Computed properties of ScNbPSe2 (R3m)

This crystal was derived from ScNbPTe2 (R3m; itself made from Zr2PTe2 by substitution) by replacing Te by Se.

How was it computed?
PBE+D3(BJ): plane-wave DFT (VASP), gave the structure

Computing times, on virtual CPUs of a shared server
Method | k-points | One run
PBE+D3(BJ) (VASP) | 11×11×11 | 3.3 min on 2 CPUs
r2SCAN+rVV10 (VASP) | 11×11×11 | 6.4 min on 6 CPUs
One run is the wall time to compute the 5-atom cell from scratch, at fixed geometry with those k-points, plus any analysis of its bands, orbitals and charges, which differs between methods.

The density of states is a broadened average over interpolated bands, and can be 20% or more from the value at the Fermi level itself. The formation energy's elemental references include orthorhombic P.

What does the calculation predict?
Property | PBE+D3(BJ)
Formation energy (eV/atom) | −1.127
Volume per atom (Å³) | 19.78
Density of states at E_F (states/eV per atom) | 0.42

It has no band gap in PBE+D3(BJ), and the states at the Fermi level are mainly Nb d and Se p.

Where are the atoms?
The crystal is trigonal (R3m). Its primitive cell in JSON:
{"lattice_angstrom": [[1.7839, 3.0898, 0.0], [-1.7839, 3.0898, 0.0], [0.0, -2.0599, 8.9723]], "species": ["P", "Sc", "Nb", "Se", "Se"], "fractional": [[0.9981, 0.9981, 0.9944], [0.3912, 0.3912, 0.1737], [0.611, 0.611, 0.833], [0.2165, 0.2165, 0.6496], [0.7831, 0.7831, 0.3493]]}